Relaxed structures: MgZnSe2

Hydrostatic pressure was applied to MgZnSe2. The atoms and the lattice relaxed at each pressure.

MgZnSe2 (R-3m), at 0.5 GPa, relaxed in PBE (VASP):
{"group": "R-3m", "cell": {"a": 3.841, "c": 18.792}, "sites": [["Mg", "3b", 0, 0, 0.5], ["Se", "6c", 0, 0, 0.2527], ["Zn", "3a", 0, 0, 0]]}

MgZnSe2 (R-3m), at 1 GPa, relaxed in PBE (VASP):
{"group": "R-3m", "cell": {"a": 3.831, "c": 18.747}, "sites": [["Mg", "3b", 0, 0, 0.5], ["Se", "6c", 0, 0, 0.2526], ["Zn", "3a", 0, 0, 0]]}

MgZnSe2 (R-3m), at 1.5 GPa, relaxed in PBE (VASP):
{"group": "R-3m", "cell": {"a": 3.822, "c": 18.702}, "sites": [["Mg", "3b", 0, 0, 0.5], ["Se", "6c", 0, 0, 0.2526], ["Zn", "3a", 0, 0, 0]]}
